Relaxed structures: Lu8O8STe3

In Lu8O8STe3, every Lu atom was replaced by Sc, Y, La or Er. Each began in the structure of Lu8O8STe3, and the atoms and the lattice relaxed within its symmetry.

La8O8STe3 (P4/mmm), held on the lattice of Lu8O8STe3, relaxed in PBEsol (VASP):
{"group": "P4/mmm", "cell": {"a": 3.766, "c": 23.765}, "sites": [["La", "2g", 0, 0, 0.1703], ["La", "2g", 0, 0, 0.3203], ["La", "2h", 0.5, 0.5, 0.0655], ["La", "2h", 0.5, 0.5, 0.4251], ["O", "4i", 0, 0.5, 0.1179], ["O", "4i", 0, 0.5, 0.3727], ["S", "1a", 0, 0, 0], ["Te", "1b", 0, 0, 0.5], ["Te", "2h", 0.5, 0.5, 0.2453]]}
